Ti2Mo2Se7Te (Pm)

This crystal was built from Hf2Zr2Se7Te (Pm; itself made from HfSe2 by substitution) by replacing Hf by Ti, then replacing Zr by Mo.

How was it computed?
We optimised the atoms and lattice with plane-wave r2SCAN+rVV10 in VASP, keeping the symmetry. We then ran the hybrid HSE06 (VASP) on the result. For comparison we relaxed it with rev-vdW-DF2 (VASP).

Computing times, on virtual CPUs of a shared Intel Xeon server
Method | k-points | One run
r2SCAN+rVV10 (VASP) | 5×9×3 | not given
rev-vdW-DF2 (VASP) | 5×9×3 | not given
r2SCAN-L (VASP) | 5×9×3 | not given
r2SCAN (VASP) | 5×9×3 | not given
HSE06 (VASP) | 6×10×4 | not given
PBEsol+DMFT (w2dynamics) | 10×6×4 | 18 min on 16 CPUs
One run is the wall time to compute the 12-atom cell from scratch, at fixed geometry with those k-points, plus any analysis of its bands, orbitals and charges, which differs between methods. HSE06 (VASP) takes its exact exchange from every second k-point along each axis. DMFT's k-points and times are for primitive cells, which can have fewer atoms, and one run covers its bands and all the iterations of its loop.

A machine-learned potential finds that this structure, once disturbed, distorts and gains at least 30 meV per atom. HSE06 tends to make a metal's bands too wide and its moments too large, so a GGA is often nearer to measurement. The density of states is a broadened average over interpolated bands, and can be 20% or more from the value at the Fermi level itself.

Where are the atoms?
data_Ti2Mo2Se7Te
_symmetry_space_group_name_H-M 'Pm'
_symmetry_Int_Tables_number 6
_cell_length_a 5.969
_cell_length_b 3.45
_cell_length_c 12.719
_cell_angle_alpha 90
_cell_angle_beta 90.02
_cell_angle_gamma 90
loop_
_atom_site_label
_atom_site_fract_x
_atom_site_fract_y
_atom_site_fract_z
Se1 0.1664 0.5 0.1194
Se2 0.836 0.5 0.8694
Se3 0.1639 0.5 0.6355
Se4 0.3306 0 0.3823
Se5 0.6658 0 0.1193
Se6 0.332 0 0.8677
Se7 0.6673 0 0.6329
Mo1 0.5 0.5 0.9927
Mo2 0.4963 0.5 0.5092
Te1 0.8326 0.5 0.3638
Ti1 0.999 0 0.995
Ti2 0.0102 0 0.5128

What does the calculation predict?
Property | r2SCAN+rVV10 | HSE06 | rev-vdW-DF2
Formation energy (eV/atom) | −0.813 | n/a | −0.727
Volume per atom (Å³) | 21.83 | n/a | 21.35
Density of states within 0.4 eV of E_F (states/eV per atom) | 0.57 | 0.35 | 0.61

It has no band gap in r2SCAN+rVV10, and the states at the Fermi level are mainly Mo d, Se p and Ti d. It has none in HSE06 either. The tight-binding model GFN1-xTB has no result, as it relaxes the crystal to another structure. Dynamical mean-field theory (PBEsol+DMFT in w2dynamics; U = 3.2 eV and J = 0.53 eV on Mo d; U = 3.7 eV and J = 0.57 eV on Ti d; a static U of 3 eV on Se p and 2 eV on Te p) describes the paramagnet at 600 K. Such results depend on U and J, and some true Mott insulators stay metals. The paramagnet is a Fermi liquid. It has a mass enhancement of 1.3 and no large unscreened d moment.